Relaxed structures: In2Te3

The amount of Bi in In2Te3 was varied, by putting it in place of one Te atom (6-fold site) in cells of 35, 20 and 10 atoms. In each cell the atoms and the lattice relaxed.

Bi substituting for Te (6-fold site) in In2Te3 (R-3m), 4.76% Bi, relaxed in PBE+D3(BJ) (VASP):
{"group": "R-3", "cell": {"a": 11.371, "c": 28.087}, "sites": [["Bi", "3a", 0, 0, 0], ["In", "6c", 0, 0, 0.401], ["In", "18f", 0.0471, 0.2381, 0.2656], ["In", "18f", 0.0484, 0.2396, 0.068], ["Te", "6c", 0, 0, 0.2118], ["Te", "18f", 0.0428, 0.2346, 0.6666], ["Te", "18f", 0.0469, 0.2384, 0.4556], ["Te", "18f", 0.0489, 0.239, 0.8773]]}

Bi substituting for Te (6-fold site) in In2Te3 (R-3m), 8.33% Bi, relaxed in PBE+D3(BJ) (VASP):
{"group": "R-3m", "cell": {"a": 8.601, "c": 28.045}, "sites": [["Bi", "3a", 0, 0, 0], ["In", "6c", 0, 0, 0.4014], ["In", "18h", 0.0011, 0.5006, 0.4011], ["Te", "6c", 0, 0, 0.2115], ["Te", "9e", 0, 0.5, 0], ["Te", "18h", 0.0013, 0.5006, 0.2103]]}

Bi substituting for Te (6-fold site) in In2Te3 (R-3m), 16.7% Bi, relaxed in PBE+D3(BJ) (VASP):
10
Lattice="-4.2672 0 0 2.1336 -3.6955 0 0 2.4637 19.0988" pbc="T T T"
Bi 0 0 0
In -2.134 -1.232 2.022
Te 0 -2.464 3.582
Te 0 0 6.085
In -2.134 -1.232 7.634
Te -2.134 1.232 9.549
In 0 0 11.465
Te -2.134 -1.232 13.013
Te -2.134 1.232 15.517
In 0 0 17.077
